Relaxed structures: Lu4AsTe3

Hydrostatic pressure was applied to Lu4AsTe3. The atoms and the lattice relaxed at each pressure.

Lu4AsTe3 (Cmmm), at 0.5 GPa, relaxed in r2SCAN (VASP):
{"group": "Cmmm", "cell": {"a": 8.489, "b": 11.912, "c": 4.161}, "sites": [["As", "2c", 0, 0.5, 0.5], ["Lu", "4g", 0.2188, 0.5, 0], ["Lu", "4j", 0, 0.2696, 0.5], ["Te", "2d", 0, 0, 0.5], ["Te", "4e", 0.25, 0.25, 0]]}

Lu4AsTe3 (Cmmm), at 0.5 GPa, relaxed in PBEsol (VASP):
{"group": "Cmmm", "cell": {"a": 8.392, "b": 11.755, "c": 4.109}, "sites": [["As", "2c", 0, 0.5, 0.5], ["Lu", "4g", 0.2203, 0.5, 0], ["Lu", "4j", 0, 0.2678, 0.5], ["Te", "2d", 0, 0, 0.5], ["Te", "4e", 0.25, 0.25, 0]]}

Lu4AsTe3 (Cmmm), at 1 GPa, relaxed in r2SCAN (VASP):
{"group": "Cmmm", "cell": {"a": 8.468, "b": 11.883, "c": 4.155}, "sites": [["As", "2c", 0, 0.5, 0.5], ["Lu", "4g", 0.219, 0.5, 0], ["Lu", "4j", 0, 0.2694, 0.5], ["Te", "2d", 0, 0, 0.5], ["Te", "4e", 0.25, 0.25, 0]]}

Lu4AsTe3 (Cmmm), at 1 GPa, relaxed in PBEsol (VASP):
{"group": "Cmmm", "cell": {"a": 8.374, "b": 11.729, "c": 4.1}, "sites": [["As", "2c", 0, 0.5, 0.5], ["Lu", "4g", 0.2205, 0.5, 0], ["Lu", "4j", 0, 0.2676, 0.5], ["Te", "2d", 0, 0, 0.5], ["Te", "4e", 0.25, 0.25, 0]]}

Lu4AsTe3 (Cmmm), at 1.5 GPa, relaxed in r2SCAN (VASP) (doubtful):
{"group": "Cmmm", "cell": {"a": 8.446, "b": 11.847, "c": 4.146}, "sites": [["As", "2c", 0, 0.5, 0.5], ["Lu", "4g", 0.2191, 0.5, 0], ["Lu", "4j", 0, 0.2688, 0.5], ["Te", "2d", 0, 0, 0.5], ["Te", "4e", 0.25, 0.25, 0]]}

Lu4AsTe3 (Cmmm), at 1.5 GPa, relaxed in PBEsol (VASP):
{"group": "Cmmm", "cell": {"a": 8.357, "b": 11.704, "c": 4.091}, "sites": [["As", "2c", 0, 0.5, 0.5], ["Lu", "4g", 0.2208, 0.5, 0], ["Lu", "4j", 0, 0.2674, 0.5], ["Te", "2d", 0, 0, 0.5], ["Te", "4e", 0.25, 0.25, 0]]}
